Relaxed structures: CuInSe2

In CuInSe2, every In atom was replaced by Al or Sc. Each began in the structure of CuInSe2, and the atoms and the lattice relaxed within its symmetry.

CuAlSe2 (I-42d), relaxed in PBE (GPAW):
{"group": "I-42d", "cell": {"a": 5.658, "c": 11.166}, "sites": [["Al", "4b", 0, 0, 0.5], ["Cu", "4a", 0, 0, 0], ["Se", "8d", 0.2478, 0.25, 0.625]]}

CuScSe2 (I-42d), held on the lattice of CuInSe2, relaxed in PBE (GPAW):
{"group": "I-42d", "cell": {"a": 5.869, "c": 11.808}, "sites": [["Cu", "4a", 0, 0, 0], ["Sc", "4b", 0, 0, 0.5], ["Se", "8d", 0.2332, 0.25, 0.125]]}
